Relaxed structures: CsAlSe2

In CsAlSe2 at 8 GPa, every Al atom was replaced by Sc or Ga. Each began in the structure of CsAlSe2, and the atoms and the lattice relaxed at 8 GPa within its symmetry.

CsAlSe2 (Immm), at 8 GPa, relaxed in rMS-RPBEl (VASP):
{"group": "Immm", "cell": {"a": 5.799, "b": 7.02, "c": 10.661}, "sites": [["Al", "4e", 0.2477, 0, 0], ["Cs", "4i", 0, 0, 0.329], ["Se", "4g", 0, 0.2658, 0], ["Se", "4j", 0, 0.5, 0.3265]]}

CsAlSe2 (Immm), at 8 GPa, relaxed in revTPSS (VASP):
{"group": "Immm", "cell": {"a": 5.745, "b": 6.93, "c": 10.372}, "sites": [["Al", "4e", 0.2479, 0, 0], ["Cs", "4i", 0, 0, 0.3304], ["Se", "4g", 0, 0.2692, 0], ["Se", "4j", 0, 0.5, 0.3217]]}

CsScSe2 (Immm), at 8 GPa, relaxed in HSE06 (VASP):
{"group": "Immm", "cell": {"a": 6.244, "b": 7.012, "c": 10.443}, "sites": [["Cs", "4i", 0, 0, 0.329], ["Sc", "4e", 0.2491, 0.5, 0.5], ["Se", "4g", 0, 0.2745, 0], ["Se", "4j", 0, 0.5, 0.3113]]}

CsScSe2 (Immm), at 8 GPa, relaxed in PBEsol (GPAW):
{"group": "Immm", "cell": {"a": 6.184, "b": 6.893, "c": 10.189}, "sites": [["Cs", "4i", 0, 0, 0.3292], ["Sc", "4e", 0.2483, 0.5, 0.5], ["Se", "4g", 0, 0.2785, 0], ["Se", "4j", 0, 0.5, 0.3065]]}

CsScSe2 (Immm), at 8 GPa, relaxed in r2SCAN (VASP):
{"group": "Immm", "cell": {"a": 6.247, "b": 7.026, "c": 10.453}, "sites": [["Cs", "4i", 0, 0, 0.3297], ["Sc", "4e", 0.2489, 0.5, 0.5], ["Se", "4g", 0, 0.2745, 0], ["Se", "4j", 0, 0.5, 0.311]]}

CsScSe2 (Immm), at 8 GPa, relaxed in rMS-RPBEl (VASP):
{"group": "Immm", "cell": {"a": 6.302, "b": 7.081, "c": 10.598}, "sites": [["Cs", "4i", 0, 0, 0.3282], ["Sc", "4e", 0.2492, 0.5, 0.5], ["Se", "4g", 0, 0.2741, 0], ["Se", "4j", 0, 0.5, 0.3128]]}

CsGaSe2 (Immm), at 8 GPa, relaxed in HSE06 (VASP):
{"group": "Immm", "cell": {"a": 5.835, "b": 6.93, "c": 10.426}, "sites": [["Cs", "4i", 0, 0, 0.3275], ["Ga", "4e", 0.2486, 0, 0], ["Se", "4g", 0, 0.2702, 0], ["Se", "4j", 0, 0.5, 0.3214]]}

CsGaSe2 (Immm), at 8 GPa, relaxed in PBEsol (GPAW):
{"group": "Immm", "cell": {"a": 5.801, "b": 6.848, "c": 10.215}, "sites": [["Cs", "4i", 0, 0, 0.3277], ["Ga", "4e", 0.2492, 0, 0], ["Se", "4g", 0, 0.2772, 0], ["Se", "4j", 0, 0.5, 0.315]]}

CsGaSe2 (Immm), at 8 GPa, relaxed in r2SCAN (VASP):
{"group": "Immm", "cell": {"a": 5.833, "b": 6.947, "c": 10.432}, "sites": [["Cs", "4i", 0, 0, 0.3285], ["Ga", "4e", 0.2485, 0, 0], ["Se", "4g", 0, 0.2699, 0], ["Se", "4j", 0, 0.5, 0.3215]]}

CsGaSe2 (Immm), at 8 GPa, relaxed in LDA (VASP):
{"group": "Immm", "cell": {"a": 5.735, "b": 6.789, "c": 10.106}, "sites": [["Cs", "4i", 0, 0, 0.3286], ["Ga", "4e", 0.249, 0, 0], ["Se", "4g", 0, 0.2767, 0], ["Se", "4j", 0, 0.5, 0.3153]]}

CsGaSe2 (Immm), at 8 GPa, relaxed in rMS-RPBEl (VASP):
{"group": "Immm", "cell": {"a": 5.867, "b": 7.002, "c": 10.626}, "sites": [["Cs", "4i", 0, 0, 0.3264], ["Ga", "4e", 0.2483, 0, 0], ["Se", "4g", 0, 0.2696, 0], ["Se", "4j", 0, 0.5, 0.3239]]}

CsGaSe2 (Immm), at 8 GPa, relaxed in revTPSS (VASP):
{"group": "Immm", "cell": {"a": 5.805, "b": 6.915, "c": 10.315}, "sites": [["Cs", "4i", 0, 0, 0.3279], ["Ga", "4e", 0.2486, 0, 0], ["Se", "4g", 0, 0.2729, 0], ["Se", "4j", 0, 0.5, 0.3185]]}
